Relaxed structures: YSeO3F

A uniaxial stress strained YSeO3F along [100]. Positive strain is tensile. The atoms and the rest of the lattice relaxed, so that the only stress is the imposed one.

YSeO3F (P21/m), -1.5% uniaxial strain along [100], relaxed in r2SCAN:
{"group": "P2_1/m", "cell": {"a": 4.323, "b": 7.018, "c": 6.588, "beta": 94.29}, "sites": [["F", "2e", 0.462, 0.25, 0.8587], ["O", "2e", 0.0746, 0.75, 0.4774], ["O", "4f", 0.0514, 0.0742, 0.1797], ["Se", "2e", 0.1833, 0.25, 0.3468], ["Y", "2e", 0.0383, 0.75, 0.1321]]}

YSeO3F (P21/m), -1.5% uniaxial strain along [100], relaxed in PBEsol:
{"group": "P2_1/m", "cell": {"a": 4.303, "b": 7.003, "c": 6.55, "beta": 96.14}, "sites": [["F", "2e", 0.4577, 0.25, 0.8519], ["O", "2e", 0.093, 0.75, 0.4798], ["O", "4f", 0.0533, 0.0734, 0.1795], ["Se", "2e", 0.1787, 0.25, 0.3545], ["Y", "2e", 0.0408, 0.75, 0.1313]]}

YSeO3F (P21/m), -1.5% uniaxial strain along [100], relaxed in r2SCAN+D3(BJ)-ATM:
{"group": "P2_1/m", "cell": {"a": 4.313, "b": 7.002, "c": 6.56, "beta": 95.17}, "sites": [["F", "2e", 0.4598, 0.25, 0.8561], ["O", "2e", 0.08, 0.75, 0.479], ["O", "4f", 0.0554, 0.074, 0.1807], ["Se", "2e", 0.1843, 0.25, 0.3508], ["Y", "2e", 0.0399, 0.75, 0.1319]]}

YSeO3F (P21/m), -0.75% uniaxial strain along [100], relaxed in r2SCAN:
{"group": "P2_1/m", "cell": {"a": 4.355, "b": 7.015, "c": 6.575, "beta": 95.0}, "sites": [["F", "2e", 0.4614, 0.25, 0.8589], ["O", "2e", 0.0764, 0.75, 0.4786], ["O", "4f", 0.0539, 0.0741, 0.1802], ["Se", "2e", 0.1829, 0.25, 0.3493], ["Y", "2e", 0.0391, 0.75, 0.1324]]}

YSeO3F (P21/m), -0.75% uniaxial strain along [100], relaxed in PBEsol:
{"group": "P2_1/m", "cell": {"a": 4.336, "b": 7.0, "c": 6.537, "beta": 96.83}, "sites": [["F", "2e", 0.4572, 0.25, 0.8531], ["O", "2e", 0.0946, 0.75, 0.4811], ["O", "4f", 0.0557, 0.0733, 0.1801], ["Se", "2e", 0.1782, 0.25, 0.3569], ["Y", "2e", 0.0415, 0.75, 0.1317]]}

YSeO3F (P21/m), -0.75% uniaxial strain along [100], relaxed in r2SCAN+D3(BJ)-ATM:
{"group": "P2_1/m", "cell": {"a": 4.345, "b": 6.999, "c": 6.546, "beta": 95.98}, "sites": [["F", "2e", 0.4591, 0.25, 0.8569], ["O", "2e", 0.0821, 0.75, 0.4804], ["O", "4f", 0.0581, 0.0739, 0.1813], ["Se", "2e", 0.1838, 0.25, 0.3536], ["Y", "2e", 0.0407, 0.75, 0.1322]]}

YSeO3F (P21/m), +0.75% uniaxial strain along [100], relaxed in r2SCAN:
{"group": "P2_1/m", "cell": {"a": 4.419, "b": 7.01, "c": 6.55, "beta": 96.25}, "sites": [["F", "2e", 0.4601, 0.25, 0.8589], ["O", "2e", 0.0791, 0.75, 0.4808], ["O", "4f", 0.0588, 0.074, 0.1812], ["Se", "2e", 0.1822, 0.25, 0.3537], ["Y", "2e", 0.0406, 0.75, 0.1328]]}

YSeO3F (P21/m), +0.75% uniaxial strain along [100], relaxed in PBEsol:
{"group": "P2_1/m", "cell": {"a": 4.401, "b": 6.994, "c": 6.512, "beta": 97.97}, "sites": [["F", "2e", 0.4563, 0.25, 0.8543], ["O", "2e", 0.0964, 0.75, 0.4835], ["O", "4f", 0.0603, 0.0731, 0.1812], ["Se", "2e", 0.1777, 0.25, 0.361], ["Y", "2e", 0.0429, 0.75, 0.1322]]}

YSeO3F (P21/m), +0.75% uniaxial strain along [100], relaxed in r2SCAN+D3(BJ)-ATM:
{"group": "P2_1/m", "cell": {"a": 4.41, "b": 6.993, "c": 6.518, "beta": 97.39}, "sites": [["F", "2e", 0.4578, 0.25, 0.8576], ["O", "2e", 0.0854, 0.75, 0.4832], ["O", "4f", 0.0636, 0.0737, 0.1826], ["Se", "2e", 0.1833, 0.25, 0.3587], ["Y", "2e", 0.0424, 0.75, 0.1328]]}

YSeO3F (P21/m), +1.5% uniaxial strain along [100], relaxed in r2SCAN:
{"group": "P2_1/m", "cell": {"a": 4.451, "b": 7.007, "c": 6.538, "beta": 96.78}, "sites": [["F", "2e", 0.4596, 0.25, 0.8588], ["O", "2e", 0.08, 0.75, 0.4818], ["O", "4f", 0.061, 0.0739, 0.1816], ["Se", "2e", 0.1821, 0.25, 0.3556], ["Y", "2e", 0.0413, 0.75, 0.133]]}

YSeO3F (P21/m), +1.5% uniaxial strain along [100], relaxed in PBEsol:
{"group": "P2_1/m", "cell": {"a": 4.434, "b": 6.991, "c": 6.501, "beta": 98.41}, "sites": [["F", "2e", 0.456, 0.25, 0.8546], ["O", "2e", 0.0965, 0.75, 0.4844], ["O", "4f", 0.0623, 0.073, 0.1817], ["Se", "2e", 0.1777, 0.25, 0.3626], ["Y", "2e", 0.0435, 0.75, 0.1325]]}

YSeO3F (P21/m), +1.5% uniaxial strain along [100], relaxed in r2SCAN+D3(BJ)-ATM:
{"group": "P2_1/m", "cell": {"a": 4.443, "b": 6.99, "c": 6.505, "beta": 97.93}, "sites": [["F", "2e", 0.4574, 0.25, 0.8578], ["O", "2e", 0.0861, 0.75, 0.4844], ["O", "4f", 0.066, 0.0736, 0.1831], ["Se", "2e", 0.1833, 0.25, 0.3607], ["Y", "2e", 0.0431, 0.75, 0.1331]]}

YSeO3F (P21/m), +1.5% uniaxial strain along [100], other dimensions held, relaxed in r2SCAN:
{"group": "P2_1/m", "cell": {"a": 4.453, "b": 7.012, "c": 6.563, "beta": 95.77}, "sites": [["F", "2e", 0.4615, 0.25, 0.86], ["O", "2e", 0.075, 0.75, 0.4799], ["O", "4f", 0.0574, 0.074, 0.1806], ["Se", "2e", 0.1816, 0.25, 0.3517], ["Y", "2e", 0.0398, 0.75, 0.1329]]}

YSeO3F (P21/m), +1.5% uniaxial strain along [100], other dimensions held, relaxed in PBEsol:
{"group": "P2_1/m", "cell": {"a": 4.434, "b": 6.997, "c": 6.526, "beta": 97.56}, "sites": [["F", "2e", 0.4578, 0.25, 0.8558], ["O", "2e", 0.0921, 0.75, 0.4823], ["O", "4f", 0.0589, 0.0732, 0.1807], ["Se", "2e", 0.1771, 0.25, 0.3591], ["Y", "2e", 0.042, 0.75, 0.1323]]}

YSeO3F (P21/m), +1.5% uniaxial strain along [100], other dimensions held, relaxed in r2SCAN+D3(BJ)-ATM:
{"group": "P2_1/m", "cell": {"a": 4.444, "b": 6.996, "c": 6.533, "beta": 96.84}, "sites": [["F", "2e", 0.4593, 0.25, 0.8586], ["O", "2e", 0.0809, 0.75, 0.482], ["O", "4f", 0.0619, 0.0738, 0.1819], ["Se", "2e", 0.1826, 0.25, 0.3563], ["Y", "2e", 0.0415, 0.75, 0.1329]]}
